Trigonal Y3Ag2Al7 from first principles

The starting structure is a calculated one from the Materials Cloud three-dimensional crystals database, as copied in the data set Massive Atomic Diversity.

How was it computed?
We optimised the atoms and lattice with plane-wave r2SCAN in our DFT code, keeping the symmetry. For comparison we relaxed it with PBEsol (our DFT code) and the machine-learned potential MACE-MPA-0.

Computing times, on virtual CPUs of a shared Intel Xeon server
Method | k-points | One run
r2SCAN (our DFT code) | 7×7×7 | 69 s on 1 CPU
r2SCAN (VASP) | 7×7×7 | not given
PBEsol (our DFT code) | 7×7×7 | 73 s on 1 CPU
MS-PBEl (VASP) | 7×7×7 | not given
r2SCAN+D3(BJ)+SOC (our DFT code) | 7×7×7 | 89 s on 2 CPUs
HSE06 (our DFT code) | 7×7×7 | 47 s on 12 CPUs
MACE-MPA-0 | n/a | under 1 s on 1 CPU
One run is the wall time to compute the 12-atom cell from scratch, at fixed geometry with those k-points, plus any analysis of its bands, orbitals and charges, which differs between methods.

The density of states is a broadened average over interpolated bands, and can be 20% or more from the value at the Fermi level itself. The k-mesh alone can make changes of about 3% in the density of states, so its trend here is hardly resolved.

Where are the atoms?
The crystal is trigonal (R-3m). Its primitive cell in fractional coordinates:
a, b, c = 5.536, 5.536, 9.313 Å; α, β, γ = 90°, 107.29°, 120°
Al 0 0.5 0.5
Al 0.826 0.413 0.7502
Al 0.174 0.587 0.2498
Al 0.3372 0.413 0.7502
Al 0.6628 0.587 0.2498
Al 0.3372 0.9242 0.7502
Al 0.6628 0.0758 0.2498
Y 0 0 0
Y 0.2848 0.1424 0.4272
Y 0.7152 0.8576 0.5728
Ag 0.6712 0.3356 0.0068
Ag 0.3288 0.6644 0.9932

What does the calculation predict?
Formation energy (eV/atom): r2SCAN gives −0.514, PBEsol gives −0.493, MACE-MPA-0 gives −0.447
Bulk modulus (GPa): PBEsol gives 92, MACE-MPA-0 gives 83
Density of states within 0.4 eV of E_F (states/eV per atom): r2SCAN gives 0.34, PBEsol gives 0.37
Shear modulus (GPa): PBEsol gives 61, MACE-MPA-0 gives 47

What has been measured?
The measured lattice constant a is 5.5428 Å (Krachan, 2018), while r2SCAN gives 5.536 Å. The measured lattice constant c is 26.2562 Å (Krachan, 2018), while r2SCAN gives 26.241 Å.

What is known of its stability?
At 0 K, PBEsol finds no imaginary vibration at the zone centre.